Relaxed structures: BaMgS2

Films of BaMgS2 with (001) faces were cut to different thicknesses. Each has the bulk's composition, and bare surfaces. Indices refer to the conventional cell of the ordered crystal (Pnma). The in-plane lattice was held at the bulk's, and all atoms relaxed.

BaMgS2 (Pnma), relaxed in r2SCAN+rVV10:
{"group": "Pnma", "cell": {"a": 7.191, "b": 4.126, "c": 14.02}, "sites": [["Ba", "4c", 0.1888, 0.25, 0.8692], ["Mg", "4c", 0.2085, 0.75, 0.6335], ["S", "4c", 0.0513, 0.25, 0.2579], ["S", "4c", 0.2457, 0.75, 0.0416]]}

The (001) surface of BaMgS2 (Pnma), 6.9 Å film, relaxed in HSE06:
8
Lattice="7.2542 0 0 0 4.1279 0 0 0 18.8978" pbc="T T F"
S 1.655 3.096 6.657
Mg 2.189 1.032 7.682
Ba 6.247 3.096 8.069
S 4.198 1.032 9.112
S 0.571 1.032 9.786
Ba 2.62 3.096 10.829
Mg 5.816 1.032 11.216
S 5.282 3.096 12.241

The (001) surface of BaMgS2 (Pnma), 6.9 Å film, relaxed in PBEsol:
8
Lattice="7.1418 0 0 0 4.1035 0 0 0 18.8978" pbc="T T F"
S 1.629 3.078 6.638
Mg 2.159 1.026 7.683
Ba 6.143 3.078 8.072
S 4.137 1.026 9.138
S 0.566 1.026 9.76
Ba 2.572 3.078 10.826
Mg 5.73 1.026 11.215
S 5.2 3.078 12.26

The (001) surface of BaMgS2 (Pnma), 6.9 Å film, relaxed in r2SCAN:
8
Lattice="7.2459 0 0 0 4.1387 0 0 0 18.8978" pbc="T T F"
S 1.681 3.104 6.66
Mg 2.186 1.035 7.696
Ba 6.22 3.104 8.035
S 4.186 1.035 9.134
S 0.563 1.035 9.764
Ba 2.597 3.104 10.863
Mg 5.809 1.035 11.201
S 5.304 3.104 12.238

The (001) surface of BaMgS2 (Pnma), 6.9 Å film, relaxed in r2SCAN+rVV10:
8
Lattice="7.1909 0 0 0 4.126 0 0 0 18.8978" pbc="T T F"
S 1.682 3.095 6.652
Mg 2.172 1.032 7.7
Ba 6.159 3.095 8.019
S 4.152 1.032 9.151
S 0.556 1.032 9.747
Ba 2.564 3.095 10.879
Mg 5.767 1.032 11.198
S 5.277 3.095 12.246

The (001) surface of BaMgS2 (Pnma), 13.8 Å film, relaxed in HSE06:
16
Lattice="7.2542 0 0 0 4.1279 0 0 0 25.8127" pbc="T T F"
S 2.208 3.096 6.778
Mg 2.697 1.032 7.826
Ba 6.608 3.096 8.004
S 4.677 1.032 9.355
S 0.894 1.032 9.674
Ba 2.894 3.096 10.926
Mg 6.525 1.032 11.487
S 5.68 3.096 12.59
S 1.574 1.032 13.223
Mg 0.729 3.096 14.326
Ba 4.361 1.032 14.887
S 6.36 3.096 16.138
S 2.578 3.096 16.457
Ba 0.647 1.032 17.809
Mg 4.557 3.096 17.986
S 5.046 1.032 19.034

The (001) surface of BaMgS2 (Pnma), 13.8 Å film, relaxed in PBEsol:
16
Lattice="7.1418 0 0 0 4.1035 0 0 0 25.8127" pbc="T T F"
S 2.252 3.078 6.812
Mg 2.729 1.026 7.878
Ba 6.55 3.078 8.034
S 4.678 1.026 9.428
S 0.928 1.026 9.679
Ba 2.879 3.078 10.946
Mg 6.461 1.026 11.518
S 5.589 3.078 12.642
S 1.553 1.026 13.171
Mg 0.681 3.078 14.295
Ba 4.263 1.026 14.867
S 6.214 3.078 16.134
S 2.464 3.078 16.385
Ba 0.592 1.026 17.779
Mg 4.413 3.078 17.934
S 4.89 1.026 19.001

The (001) surface of BaMgS2 (Pnma), 13.8 Å film, relaxed in r2SCAN:
16
Lattice="7.2459 0 0 0 4.1387 0 0 0 25.8127" pbc="T T F"
S 2.256 3.104 6.783
Mg 2.708 1.035 7.84
Ba 6.591 3.104 7.973
S 4.68 1.035 9.373
S 0.893 1.035 9.655
Ba 2.88 3.104 10.939
Mg 6.513 1.035 11.473
S 5.683 3.104 12.593
S 1.563 1.035 13.22
Mg 0.733 3.104 14.339
Ba 4.366 1.035 14.874
S 6.353 3.104 16.158
S 2.566 3.104 16.44
Ba 0.655 1.035 17.84
Mg 4.538 3.104 17.973
S 4.99 1.035 19.03

The (001) surface of BaMgS2 (Pnma), 13.8 Å film, relaxed in r2SCAN+rVV10:
16
Lattice="7.1909 0 0 0 4.126 0 0 0 25.8127" pbc="T T F"
S 2.286 3.095 6.798
Mg 2.714 1.032 7.866
Ba 6.545 3.095 7.974
S 4.668 1.032 9.409
S 0.899 1.032 9.655
Ba 2.861 3.095 10.956
Mg 6.472 1.032 11.478
S 5.643 3.095 12.609
S 1.548 1.032 13.204
Mg 0.719 3.095 14.334
Ba 4.33 1.032 14.857
S 6.291 3.095 16.158
S 2.523 3.095 16.404
Ba 0.646 1.032 17.839
Mg 4.477 3.095 17.947
S 4.905 1.032 19.015

The (001) surface of BaMgS2 (Pnma), 20.7 Å film, relaxed in HSE06:
24
Lattice="7.2542 0 0 0 4.1279 0 0 0 32.7277" pbc="T T F"
S 1.65 3.096 6.584
Mg 2.129 1.032 7.663
Ba 6.136 3.096 7.86
S 4.125 1.032 9.142
S 0.434 1.032 9.589
Mg 5.756 1.032 11.026
Ba 2.379 3.096 10.979
S 5.368 3.096 12.289
S 1.914 1.032 13.434
Ba 4.973 1.032 14.717
Mg 1.548 3.096 14.719
S 6.894 3.096 16.223
S 3.267 3.096 16.505
Ba 1.346 1.032 18.01
Mg 5.175 3.096 18.009
S 5.541 1.032 19.294
S 1.74 3.096 20.438
Mg 2.129 1.032 21.702
Ba 6.006 3.096 21.749
S 4.061 1.032 23.138
S 0.498 1.032 23.585
Ba 2.509 3.096 24.867
Mg 5.756 1.032 25.065
S 5.277 3.096 26.144

The (001) surface of BaMgS2 (Pnma), 20.7 Å film, relaxed in PBEsol:
24
Lattice="7.1418 0 0 0 4.1035 0 0 0 32.7277" pbc="T T F"
S 1.748 3.078 6.696
Mg 2.229 1.026 7.781
Ba 6.132 3.078 7.98
S 4.189 1.026 9.29
S 0.529 1.026 9.672
Ba 2.44 3.078 11.026
Mg 5.819 1.026 11.207
S 5.322 3.078 12.45
S 1.732 1.026 13.393
Mg 1.255 3.078 14.661
Ba 4.688 1.026 14.783
S 6.554 3.078 16.252
S 2.983 3.078 16.476
Ba 1.117 1.026 17.945
Mg 4.826 3.078 18.067
S 5.303 1.026 19.335
S 1.751 3.078 20.277
Mg 2.248 1.026 21.521
Ba 6.011 3.078 21.701
S 4.099 1.026 23.056
S 0.618 1.026 23.438
Ba 2.561 3.078 24.748
Mg 5.8 1.026 24.947
S 5.318 3.078 26.032

The (001) surface of BaMgS2 (Pnma), 20.7 Å film, relaxed in r2SCAN:
24
Lattice="7.2459 0 0 0 4.1387 0 0 0 32.7277" pbc="T T F"
S 1.672 3.104 6.569
Mg 2.124 1.035 7.652
Ba 6.105 3.104 7.814
S 4.109 1.035 9.138
S 0.422 1.035 9.555
Mg 5.748 1.035 11.007
Ba 2.355 3.104 10.971
S 5.378 3.104 12.273
S 1.894 1.035 13.431
Ba 4.996 1.035 14.706
Mg 1.552 3.104 14.719
S 6.901 3.104 16.236
S 3.278 3.104 16.492
Ba 1.373 1.035 18.022
Mg 5.175 3.104 18.008
S 5.517 1.035 19.297
S 1.755 3.104 20.455
Mg 2.125 1.035 21.721
Ba 5.978 3.104 21.757
S 4.045 1.035 23.173
S 0.486 1.035 23.59
Ba 2.482 3.104 24.914
Mg 5.747 1.035 25.075
S 5.295 3.104 26.159

The (001) surface of BaMgS2 (Pnma), 20.7 Å film, relaxed in r2SCAN+rVV10:
24
Lattice="7.1909 0 0 0 4.126 0 0 0 32.7277" pbc="T T F"
S 1.688 3.095 6.593
Mg 2.127 1.032 7.682
Ba 6.056 3.095 7.834
S 4.09 1.032 9.181
S 0.429 1.032 9.57
Mg 5.728 1.032 11.045
Ba 2.341 3.095 10.99
S 5.354 3.095 12.309
S 1.849 1.032 13.426
Ba 4.942 1.032 14.718
Mg 1.503 3.095 14.712
S 6.822 3.095 16.247
S 3.226 3.095 16.481
Ba 1.346 1.032 18.01
Mg 5.099 3.095 18.016
S 5.445 1.032 19.301
S 1.758 3.095 20.419
Mg 2.132 1.032 21.683
Ba 5.937 3.095 21.737
S 4.024 1.032 23.157
S 0.495 1.032 23.547
Ba 2.46 3.095 24.894
Mg 5.723 1.032 25.045
S 5.283 3.095 26.135
